Relaxed structures: InN

Biaxial strain was applied to InN in the (001) plane. Positive strain is tensile. The atoms and the rest of the lattice relaxed, so that the only stress is the imposed one.

InN (Fm-3m), -0.75% biaxial strain in the (001) plane, relaxed in PBEsol (GPAW):
{"group": "I4/mmm", "cell": {"a": 3.257, "c": 4.672}, "sites": [["In", "2b", 0, 0, 0.5], ["N", "2a", 0, 0, 0]]}

InN (Fm-3m), -1.5% biaxial strain in the (001) plane, relaxed in PBEsol (GPAW):
{"group": "I4/mmm", "cell": {"a": 3.232, "c": 4.704}, "sites": [["In", "2b", 0, 0, 0.5], ["N", "2a", 0, 0, 0]]}

InN (Fm-3m), -2.25% biaxial strain in the (001) plane, relaxed in PBEsol (GPAW):
{"group": "I4/mmm", "cell": {"a": 3.208, "c": 4.738}, "sites": [["In", "2b", 0, 0, 0.5], ["N", "2a", 0, 0, 0]]}

InN (Fm-3m), -2.25% biaxial strain in the (001) plane, other dimensions held, relaxed in PBEsol (GPAW):
{"group": "I4/mmm", "cell": {"a": 3.208, "c": 4.641}, "sites": [["In", "2b", 0, 0, 0.5], ["N", "2a", 0, 0, 0]]}
